Crystal record: Mg2FeZn2O5 (C2/m)

The starting structure is that of Mg4FeO5 (C2/m), with the Mg on one of its sites replaced by Zn.

VASP relaxed the atoms and the lattice in PBE+U, with PBE PAW potentials (O, Mg, Fe_pv, Zn), a 520 eV cutoff, Gaussian smearing of 0.05 eV, U = 5.3 eV on Fe d and 8×4×2 k-points along the computed cell's own vectors. r2SCAN was run once at that geometry, with no U, from the same starting spins. The spins are collinear and spin–orbit coupling is left out, so no moment has an orbital part. An atom's moment is the part within a sphere round it, so the atoms' moments needn't add up to the cell's. In a test, such moments on V to Ni lay typically 0.2 to 0.4 μB from measured ordered moments. In a test, a search of spin orders like the one below ended with antiparallel spins for three in four known antiferromagnets, and with parallel ones for seven in eight ferromagnets.

Computing times, on virtual CPUs of a shared Intel Xeon server
Method | k-points | Work | Runs | Total CPU time
PBE+U (VASP) | 8×4×2 | 1 cell of 20 atoms, relaxed | 8 | 11 h
r2SCAN (VASP) | 8×4×2 | 1 cell of 20 atoms, fixed geometry | 1 | 2.1 h
A total includes any relaxation, mostly from another method's geometry, and further runs for band edges, spin states, other properties or references, whose cells and meshes can differ.

The PBE+U formation energy is against the pure elements, each relaxed by the same method but with no U on Fe. It includes the fitted corrections of Wang et al. (2021) that the Materials Project uses: −0.687 eV for each O and −2.256 eV for each Fe. In a test on known compounds, such values lay typically 0.05 eV per atom from measured enthalpies, and over 0.18 in one case of ten. It doesn't show whether the crystal is stable against other compounds.

Property | Method and value
Net spin moment of the 20-atom cell | PBE+U gives 0.00 μB, r2SCAN gives 0.00 μB
Formation energy | PBE+U gives −2.177 eV/atom
Volume | PBE+U gives 10.05 Å³ per atom

In PBE+U the state given has antiparallel spins that cancel, and a gap at the computed k-points. Its spins started with sizes of 5 μB on Fe. The cell was doubled to hold this order. The crystal was first relaxed from a start with parallel spins, and two other patterns of signs were then tried at that geometry. The lower lay 13 meV per atom of Fe below the first state, so it was relaxed in its turn and is the one given. The first had parallel spins, with a net moment of 8.00 μB for this cell. An order that wasn't tried may lie lower. The relaxation kept the symmetry of the atoms and their starting spins. Any distortions of under 0.02 Å were then averaged out.

The crystal is monoclinic (C2/m). Its 20-atom cell in JSON:
{"lattice_angstrom": [[0.0, -3.0525, 0.0], [5.273, 0.0, -0.0077], [-1.557, 0.0, 12.4937]], "species": ["O", "O", "O", "O", "O", "O", "O", "O", "O", "O", "Mg", "Mg", "Mg", "Mg", "Fe", "Fe", "Zn", "Zn", "Zn", "Zn"], "fractional": [[0.0, 0.0, 0.5], [0.0, 0.2216, 0.1044], [0.0, 0.7784, 0.8956], [0.0, 0.6085, 0.3071], [0.0, 0.3915, 0.6929], [0.5, 0.5, 0.5], [0.5, 0.7216, 0.1044], [0.5, 0.2784, 0.8956], [0.5, 0.1085, 0.3071], [0.5, 0.8915, 0.6929], [0.0, 0.6962, 0.5978], [0.0, 0.3038, 0.4022], [0.5, 0.1962, 0.5978], [0.5, 0.8038, 0.4022], [0.0, 0.5, 0.0], [0.5, 0.0, 0.0], [0.0, 0.0893, 0.795], [0.0, 0.9107, 0.205], [0.5, 0.5893, 0.795], [0.5, 0.4107, 0.205]]}

Spin moments in μB, in the same order of atoms:
PBE+U: 0.00 −0.01 −0.01 0.00 0.00 0.00 0.01 0.01 0.00 0.00 0.00 0.00 0.00 0.00 3.72 −3.72 0.01 0.01 −0.01 −0.01
r2SCAN: 0.00 −0.01 −0.01 0.00 0.00 0.00 0.01 0.01 0.00 0.00 0.00 0.00 0.00 0.00 3.61 −3.61 0.01 0.01 −0.01 −0.01